Relaxed structures: SrPd2As2

Films of SrPd2As2 with (100) faces were cut to different thicknesses. Each has the bulk's composition, and bare surfaces. Indices refer to the conventional cell of the ordered crystal (I4/mmm). The in-plane lattice was held at the bulk's, and all atoms relaxed.

The (100) surface of SrPd2As2 (I4/mmm), 4.4 Å film, relaxed in PBE (Quantum ESPRESSO):
10
Lattice="4.4454 0 0 0 10.3799 0 0 0 15.2228" pbc="T T F"
As 2.223 1.367 6.348
As 2.223 9.013 6.348
Sr 2.223 5.19 6.647
Pd 0 2.408 6.782
Pd 0 7.972 6.782
Pd 2.223 2.782 8.441
Pd 2.223 7.598 8.441
Sr 0 0 8.576
As 0 3.823 8.875
As 0 6.557 8.875

The (100) surface of SrPd2As2 (I4/mmm), 6.7 Å film, relaxed in PBE (Quantum ESPRESSO):
15
Lattice="4.4454 0 0 0 10.3799 0 0 0 17.4457" pbc="T T F"
As 2.223 1.273 6.34
As 2.223 9.107 6.34
Pd 0 2.359 6.73
Sr 2.223 5.19 6.656
Pd 0 8.021 6.73
Sr 0 0 8.723
Pd 2.223 2.552 8.723
As 0 3.828 8.723
As 0 6.552 8.723
Pd 2.223 7.828 8.723
Pd 0 2.359 10.716
Pd 0 8.021 10.716
Sr 2.223 5.19 10.789
As 2.223 1.273 11.106
As 2.223 9.107 11.106

The (100) surface of SrPd2As2 (I4/mmm), 8.9 Å film, relaxed in PBE (Quantum ESPRESSO):
20
Lattice="4.4454 0 0 0 10.3799 0 0 0 19.6685" pbc="T T F"
As 2.223 1.301 6.287
As 2.223 9.079 6.287
Pd 0 2.35 6.729
Sr 2.223 5.19 6.65
Pd 0 8.03 6.729
Pd 2.223 2.618 8.508
Pd 2.223 7.762 8.508
Sr 0 0 8.758
As 0 3.824 8.786
As 0 6.556 8.786
As 2.223 1.366 10.883
Sr 2.223 5.19 10.911
As 2.223 9.014 10.883
Pd 0 2.572 11.161
Pd 0 7.808 11.161
Pd 2.223 2.84 12.94
Pd 2.223 7.54 12.94
Sr 0 0 13.018
As 0 3.889 13.381
As 0 6.49 13.381
